Computed properties of V3S2Se4 (P-3m1)

V3S2Se4 was derived from Sn3S2Se4 (P-3m1; itself made from SnSe2 by substitution) by replacing Sn by V.

Method
We optimised the atoms and lattice with plane-wave r2SCAN+D3(BJ) in our DFT code, keeping the symmetry. We then ran the hybrid HSE06+D3(BJ) (VASP) on the result.

Computing times, on virtual CPUs of a shared AMD EPYC server
Method | k-points | One run
r2SCAN+D3(BJ) (our DFT code) | 10×10×2 | 87 s on 1 CPU
TM (VASP) | 10×10×2 | not given
r2SCAN (our DFT code) | 10×10×2 | 55 s on 1 CPU
HSE06+D3(BJ) (VASP) | 10×10×2 | not given
PBEsol+DMFT (w2dynamics) | 12×12×2 | not given
One run is the wall time to compute the 9-atom cell from scratch, at fixed geometry with those k-points, plus any analysis of its bands, orbitals and charges, which differs between methods. HSE06+D3(BJ) (VASP) takes its exact exchange from every second k-point along each axis. DMFT's k-points and times are for primitive cells, which can have fewer atoms, and one run covers its bands and all the iterations of its loop.

r2SCAN+D3(BJ) tends to overstate a metal's moments. The formation energy's elemental references include the S8 molecule. HSE06+D3(BJ) tends to make a metal's bands too wide and its moments too large, so a GGA is often nearer to measurement. The density of states is a broadened average over interpolated bands, and can be 20% or more from the value at the Fermi level itself. Bulk V3S2Se4 was computed with parallel spins. At its relaxed geometry under rVV10, the lower of two antiparallel starts ends within 15 meV per magnetic atom, so the true order is left open. That test may not hold for r2SCAN+D3(BJ), which finds much larger moments.

Properties
Property | r2SCAN+D3(BJ) | HSE06+D3(BJ)
Formation energy (eV/atom) | −0.922 | n/a
Spin moment per atom (μB) | 0.35 | 0.35
Volume per atom (Å³) | 19.39 | n/a
Density of states at E_F (states/eV per atom) | 0.49 | 0.06

It has no band gap in r2SCAN+D3(BJ), and the states at the Fermi level are mainly V d. It has none in HSE06+D3(BJ) either. LDA in the program VASP disagrees on the density of states at E_F, giving 0.73 states/eV per atom. Dynamical mean-field theory (PBEsol+DMFT in w2dynamics; U = 4.9 eV and J = 0.64 eV on V d; a static U of 3 eV on S p and 3 eV on Se p) describes the paramagnet at 600 K. Such results depend on U and J, and some true Mott insulators stay metals. The paramagnet is a Fermi liquid. It has a mass enhancement of 1.6 and no large unscreened d moment.

Stability
At 0 K, r2SCAN+D3(BJ) finds no imaginary vibration at the zone centre.

Structure
data_V3S2Se4
_symmetry_space_group_name_H-M 'P-3m1'
_symmetry_Int_Tables_number 164
_cell_length_a 3.35
_cell_length_b 3.35
_cell_length_c 17.96
_cell_angle_alpha 90
_cell_angle_beta 90
_cell_angle_gamma 120
loop_
_atom_site_label
_atom_site_fract_x
_atom_site_fract_y
_atom_site_fract_z
S1 0.6667 0.3333 0.0787
Se1 0.6667 0.3333 0.4137
Se2 0.3333 0.6667 0.2416
V1 0 0 0.1528
V2 0 0 0.5